Relaxed structures: Cd2Hg2SeSTe2

Biaxial strain was applied to Cd2Hg2SeSTe2 in the (010) plane. Positive strain is tensile. Indices refer to the conventional cell of the ordered crystal (Pmm2). The atoms and the rest of the lattice relaxed, so that the only stress is the imposed one.

Cd2Hg2SeSTe2 (Pmm2), relaxed in PBEsol (GPAW):
{"group": "Pmm2", "cell": {"a": 4.416, "b": 8.858, "c": 6.207}, "sites": [["Cd", "1a", 0, 0, 0.0122], ["Cd", "1b", 0, 0.5, 0.0338], ["Hg", "2h", 0.5, 0.2581, 0.4787], ["S", "1d", 0.5, 0.5, 0.2442], ["Se", "1c", 0.5, 0, 0.2473], ["Te", "2g", 0, 0.2548, 0.7526]]}

Cd2Hg2SeSTe2 (Pmm2), -0.75% biaxial strain in the (010) plane, relaxed in PBEsol (GPAW):
{"group": "Pmm2", "cell": {"a": 4.383, "b": 8.924, "c": 6.161}, "sites": [["Cd", "1a", 0, 0, 0.0109], ["Cd", "1b", 0, 0.5, 0.0324], ["Hg", "2h", 0.5, 0.2582, 0.4767], ["S", "1d", 0.5, 0.5, 0.2454], ["Se", "1c", 0.5, 0, 0.2492], ["Te", "2g", 0, 0.2546, 0.7543]]}

Cd2Hg2SeSTe2 (Pmm2), -1.5% biaxial strain in the (010) plane, relaxed in PBEsol (GPAW):
{"group": "Pmm2", "cell": {"a": 4.35, "b": 8.991, "c": 6.114}, "sites": [["Cd", "1a", 0, 0, 0.0096], ["Cd", "1b", 0, 0.5, 0.0308], ["Hg", "2h", 0.5, 0.2583, 0.4745], ["S", "1d", 0.5, 0.5, 0.2468], ["Se", "1c", 0.5, 0, 0.2513], ["Te", "2g", 0, 0.2544, 0.7562]]}

Cd2Hg2SeSTe2 (Pmm2), -2.25% biaxial strain in the (010) plane, relaxed in PBEsol (GPAW):
{"group": "Pmm2", "cell": {"a": 4.317, "b": 9.061, "c": 6.067}, "sites": [["Cd", "1a", 0, 0, 0.008], ["Cd", "1b", 0, 0.5, 0.0293], ["Hg", "2h", 0.5, 0.2583, 0.4723], ["S", "1d", 0.5, 0.5, 0.2485], ["Se", "1c", 0.5, 0, 0.2533], ["Te", "2g", 0, 0.2544, 0.7581]]}

Cd2Hg2SeSTe2 (Pmm2), -2.25% biaxial strain in the (010) plane, other dimensions held, relaxed in PBEsol (GPAW):
{"group": "Pmm2", "cell": {"a": 4.317, "b": 8.858, "c": 6.067}, "sites": [["Cd", "1a", 0, 0, 0.0098], ["Cd", "1b", 0, 0.5, 0.0325], ["Hg", "2h", 0.5, 0.2581, 0.4746], ["S", "1d", 0.5, 0.5, 0.2463], ["Se", "1c", 0.5, 0, 0.2506], ["Te", "2g", 0, 0.2548, 0.7557]]}
